Relaxed structures: CoFe

In CoFe, one Fe atom in 16 was replaced by Sn or Pt. All runs used one cell of 32 atoms, in which the atoms and the lattice relaxed.

Sn substituting for Fe in CoFe (Pm-3m), 1 in 16, spin-polarized, relaxed in PBEsol (VASP):
{"group": "Fm-3m", "cell": {"a": 11.27}, "sites": [["Co", "32f", 0.1248, 0.1248, 0.3752], ["Co", "32f", 0.1295, 0.1295, 0.1295], ["Fe", "4b", 0, 0, 0.5], ["Fe", "8c", 0.25, 0.25, 0.25], ["Fe", "24d", 0, 0.25, 0.25], ["Fe", "24e", 0, 0, 0.253], ["Sn", "4a", 0, 0, 0]]}

Pt substituting for Fe in CoFe (Pm-3m), 1 in 16, spin-polarized, relaxed in PBEsol (VASP):
{"group": "Fm-3m", "cell": {"a": 11.237}, "sites": [["Co", "32f", 0.124, 0.124, 0.376], ["Co", "32f", 0.1301, 0.1301, 0.1301], ["Fe", "4b", 0, 0, 0.5], ["Fe", "8c", 0.25, 0.25, 0.25], ["Fe", "24d", 0, 0.25, 0.25], ["Fe", "24e", 0, 0, 0.2464], ["Pt", "4a", 0, 0, 0]]}
